Relaxed structures: WC

In WC, one C atom in 18 was replaced by S or Se. All runs used one cell of 36 atoms, in which the atoms and the lattice relaxed.

S substituting for C in WC (P-6m2), 1 in 18, relaxed in r2SCAN:
{"group": "R3m", "cell": {"a": 8.796, "c": 17.121}, "sites": [["C", "3a", 0, 0, 0.1952], ["C", "3a", 0, 0, 0.3611], ["C", "3a", 0, 0, 0.5269], ["C", "3a", 0, 0, 0.6943], ["C", "3a", 0, 0, 0.8613], ["C", "18c", 0.0017, 0.3348, 0.1944], ["C", "18c", 0.0024, 0.3352, 0.3611], ["S", "3a", 0, 0, 0.028], ["W", "9b", 0.2173, 0.4345, 0.6082], ["W", "9b", 0.2173, 0.4345, 0.7809], ["W", "9b", 0.2218, 0.1109, 0.6111], ["W", "9b", 0.222, 0.111, 0.7774], ["W", "9b", 0.2221, 0.4443, 0.945], ["W", "9b", 0.2222, 0.4443, 0.1109]]}

S substituting for C in WC (P-6m2), 1 in 18, relaxed in PBEsol:
{"group": "R3m", "cell": {"a": 8.753, "c": 17.071}, "sites": [["C", "3a", 0, 0, 0.0277], ["C", "3a", 0, 0, 0.1936], ["C", "3a", 0, 0, 0.361], ["C", "3a", 0, 0, 0.528], ["C", "3a", 0, 0, 0.8617], ["C", "18c", 0.0019, 0.3348, 0.8611], ["C", "18c", 0.0023, 0.3351, 0.0278], ["S", "3a", 0, 0, 0.6946], ["W", "9b", 0.2173, 0.4346, 0.2749], ["W", "9b", 0.2173, 0.4347, 0.4475], ["W", "9b", 0.2217, 0.1109, 0.2778], ["W", "9b", 0.222, 0.111, 0.4441], ["W", "9b", 0.2221, 0.4442, 0.6116], ["W", "9b", 0.2221, 0.4443, 0.7775]]}

Se substituting for C in WC (P-6m2), 1 in 18, relaxed in r2SCAN:
{"group": "R3m", "cell": {"a": 8.827, "c": 17.188}, "sites": [["C", "3a", 0, 0, 0.0277], ["C", "3a", 0, 0, 0.1932], ["C", "3a", 0, 0, 0.3609], ["C", "3a", 0, 0, 0.5278], ["C", "3a", 0, 0, 0.8624], ["C", "18c", 0.0029, 0.3356, 0.8611], ["C", "18c", 0.0033, 0.3356, 0.0278], ["Se", "3a", 0, 0, 0.6948], ["W", "9b", 0.2145, 0.4291, 0.449], ["W", "9b", 0.2146, 0.4292, 0.2735], ["W", "9b", 0.2215, 0.1108, 0.2778], ["W", "9b", 0.222, 0.111, 0.1108], ["W", "9b", 0.2221, 0.111, 0.4438], ["W", "9b", 0.2221, 0.111, 0.9452]]}

Se substituting for C in WC (P-6m2), 1 in 18, relaxed in PBEsol:
{"group": "R3m", "cell": {"a": 8.784, "c": 17.139}, "sites": [["C", "3a", 0, 0, 0.0276], ["C", "3a", 0, 0, 0.1932], ["C", "3a", 0, 0, 0.3609], ["C", "3a", 0, 0, 0.528], ["C", "3a", 0, 0, 0.8622], ["C", "18c", 0.0031, 0.3355, 0.0278], ["C", "18c", 0.0031, 0.3357, 0.8611], ["Se", "3a", 0, 0, 0.6948], ["W", "9b", 0.2146, 0.4292, 0.449], ["W", "9b", 0.2146, 0.4293, 0.2736], ["W", "9b", 0.2215, 0.1107, 0.2778], ["W", "9b", 0.2221, 0.111, 0.4439], ["W", "9b", 0.2221, 0.1111, 0.1107], ["W", "9b", 0.2222, 0.4444, 0.6118]]}
